Relaxed structures: Ti2NbTa2C5

Hydrostatic pressure was applied to Ti2NbTa2C5. The atoms and the lattice relaxed at each pressure.

Ti2NbTa2C5 (R3m), at 1.5 GPa, relaxed in r2SCAN (VASP):
{"group": "R3m", "cell": {"a": 3.124, "c": 38.171}, "sites": [["C", "3a", 0, 0, 0.2014], ["C", "3a", 0, 0, 0.3997], ["C", "3a", 0, 0, 0.5999], ["C", "3a", 0, 0, 0.8007], ["C", "3a", 0, 0, 0.9981], ["Nb", "3a", 0, 0, 0.6986], ["Ta", "3a", 0, 0, 0.0999], ["Ta", "3a", 0, 0, 0.5015], ["Ti", "3a", 0, 0, 0.2988], ["Ti", "3a", 0, 0, 0.9014]]}

Ti2NbTa2C5 (R3m), at 1.5 GPa, relaxed in PBEsol (VASP):
{"group": "R3m", "cell": {"a": 3.103, "c": 37.878}, "sites": [["C", "3a", 0, 0, 0.2018], ["C", "3a", 0, 0, 0.3994], ["C", "3a", 0, 0, 0.6], ["C", "3a", 0, 0, 0.8008], ["C", "3a", 0, 0, 0.9979], ["Nb", "3a", 0, 0, 0.6984], ["Ta", "3a", 0, 0, 0.0999], ["Ta", "3a", 0, 0, 0.5017], ["Ti", "3a", 0, 0, 0.2987], ["Ti", "3a", 0, 0, 0.9014]]}

Ti2NbTa2C5 (R3m), at 3 GPa, relaxed in r2SCAN (VASP):
{"group": "R3m", "cell": {"a": 3.119, "c": 38.107}, "sites": [["C", "3a", 0, 0, 0.2015], ["C", "3a", 0, 0, 0.3997], ["C", "3a", 0, 0, 0.5999], ["C", "3a", 0, 0, 0.8008], ["C", "3a", 0, 0, 0.9981], ["Nb", "3a", 0, 0, 0.6985], ["Ta", "3a", 0, 0, 0.0999], ["Ta", "3a", 0, 0, 0.5016], ["Ti", "3a", 0, 0, 0.2987], ["Ti", "3a", 0, 0, 0.9014]]}

Ti2NbTa2C5 (R3m), at 3 GPa, relaxed in PBEsol (VASP):
{"group": "R3m", "cell": {"a": 3.098, "c": 37.816}, "sites": [["C", "3a", 0, 0, 0.2019], ["C", "3a", 0, 0, 0.3994], ["C", "3a", 0, 0, 0.6], ["C", "3a", 0, 0, 0.8008], ["C", "3a", 0, 0, 0.9978], ["Nb", "3a", 0, 0, 0.6983], ["Ta", "3a", 0, 0, 0.0999], ["Ta", "3a", 0, 0, 0.5017], ["Ti", "3a", 0, 0, 0.2987], ["Ti", "3a", 0, 0, 0.9015]]}

Ti2NbTa2C5 (R3m), at 4.5 GPa, relaxed in r2SCAN (VASP):
{"group": "R3m", "cell": {"a": 3.114, "c": 38.044}, "sites": [["C", "3a", 0, 0, 0.2015], ["C", "3a", 0, 0, 0.3997], ["C", "3a", 0, 0, 0.5999], ["C", "3a", 0, 0, 0.8008], ["C", "3a", 0, 0, 0.9981], ["Nb", "3a", 0, 0, 0.6985], ["Ta", "3a", 0, 0, 0.0999], ["Ta", "3a", 0, 0, 0.5016], ["Ti", "3a", 0, 0, 0.2987], ["Ti", "3a", 0, 0, 0.9014]]}

Ti2NbTa2C5 (R3m), at 4.5 GPa, relaxed in PBEsol (VASP):
{"group": "R3m", "cell": {"a": 3.093, "c": 37.755}, "sites": [["C", "3a", 0, 0, 0.2019], ["C", "3a", 0, 0, 0.3994], ["C", "3a", 0, 0, 0.6], ["C", "3a", 0, 0, 0.8008], ["C", "3a", 0, 0, 0.9978], ["Nb", "3a", 0, 0, 0.6983], ["Ta", "3a", 0, 0, 0.0999], ["Ta", "3a", 0, 0, 0.5018], ["Ti", "3a", 0, 0, 0.2986], ["Ti", "3a", 0, 0, 0.9015]]}
